Relaxed structures: PbSnSe2Te

Sheets with different numbers of (0001) layers were taken from layered PbSnSe2Te, stacked as in the bulk. Indices refer to the conventional cell of the ordered crystal (R3m). Each sheet stands free in vacuum, and its atoms and in-plane lattice relaxed.

PbSnSe2Te (R3m), relaxed in rev-vdW-DF2 (Quantum ESPRESSO):
{"group": "R3m", "cell": {"a": 4.14, "c": 29.445}, "sites": [["Pb", "3a", 0, 0, 0.5898], ["Se", "3a", 0, 0, 0.2036], ["Se", "3a", 0, 0, 0.7903], ["Sn", "3a", 0, 0, 0.4062], ["Te", "3a", 0, 0, 0.0102]]}

A sheet of PbSnSe2Te (R3m), 1 layer, relaxed in rev-vdW-DF2 (Quantum ESPRESSO):
5
Lattice="4.0792 0 0 -2.0396 3.5327 0 0 0 20.481" pbc="T T F"
Se 0 2.355 6.435
Pb 2.04 1.178 7.98
Te 0 0 10.696
Sn 0 2.355 12.516
Se 2.04 1.178 14.037

A sheet of PbSnSe2Te (R3m), 2 layers, relaxed in rev-vdW-DF2 (Quantum ESPRESSO):
10
Lattice="4.1026 0 0 -2.0513 3.5529 0 0 0 30.309" pbc="T T F"
Se 0 2.369 6.379
Pb 2.051 1.184 7.915
Te 0 0 10.586
Sn 0 2.369 12.416
Se 2.051 1.184 13.932
Se 0 0 16.362
Pb 0 2.369 17.929
Te 2.051 1.184 20.593
Sn 0 0 22.424
Se 0 2.369 23.932
